Relaxed structures: InGaAlP3

Films of InGaAlP3 with (11-20) faces were cut to different thicknesses. Each has the bulk's composition, and bare surfaces. Indices refer to the conventional cell of the ordered crystal (P3m1). The in-plane lattice was held at the bulk's, and all atoms relaxed.

The (11-20) surface of InGaAlP3 (P3m1), 4.0 Å film, relaxed in PBEsol (VASP):
12
Lattice="9.7233 0 0 0 6.8449 0 0 0 14.976" pbc="T T F"
P 5.404 5.864 6.145
P 8.902 1.369 6.369
P 2.324 3.565 6.369
In 6.567 0.964 7.216
Ga 0.197 3.27 7.242
Al 3.345 5.502 7.186
Ga 0.197 6.692 7.734
Al 3.345 2.079 7.79
In 6.567 4.387 7.76
P 2.324 0.143 8.607
P 8.902 4.792 8.607
P 5.404 2.442 8.831

The (11-20) surface of InGaAlP3 (P3m1), 5.9 Å film, relaxed in PBEsol (VASP):
18
Lattice="9.7233 0 0 0 6.8449 0 0 0 16.952" pbc="T T F"
P 5.529 5.63 6.146
P 9.081 1.17 6.353
P 2.413 3.438 6.374
In 6.597 0.966 6.734
Ga 0.174 3.27 6.935
Al 3.329 5.527 6.898
P 2.357 0.16 8.476
Ga 9.677 0.199 8.476
P 5.431 2.394 8.476
Al 3.055 2.476 8.476
In 6.297 4.764 8.476
P 8.879 4.764 8.476
Ga 0.174 3.27 10.017
Al 3.329 5.527 10.054
In 6.597 0.966 10.218
P 9.081 1.17 10.599
P 2.413 3.438 10.578
P 5.529 5.63 10.806

The (11-20) surface of InGaAlP3 (P3m1), 7.9 Å film, relaxed in PBEsol (VASP):
24
Lattice="9.7233 0 0 0 6.8449 0 0 0 18.9281" pbc="T T F"
P 5.505 5.651 6.078
P 9.083 1.166 6.375
P 2.424 3.433 6.386
In 6.617 0.912 6.837
Al 3.363 5.488 7.002
Ga 0.221 3.222 7.056
In 6.389 4.673 8.265
Ga 9.712 0.12 8.402
Al 3.113 2.394 8.39
P 2.371 0.113 8.539
P 5.472 2.352 8.523
P 8.931 4.702 8.534
P 8.931 1.279 10.394
P 2.371 3.536 10.389
P 5.472 5.774 10.405
Ga 9.712 3.542 10.527
Al 3.113 5.817 10.539
In 6.389 1.25 10.663
Al 3.363 2.065 11.926
Ga 0.221 6.644 11.872
In 6.617 4.335 12.091
P 2.424 0.011 12.542
P 9.083 4.588 12.554
P 5.505 2.228 12.85
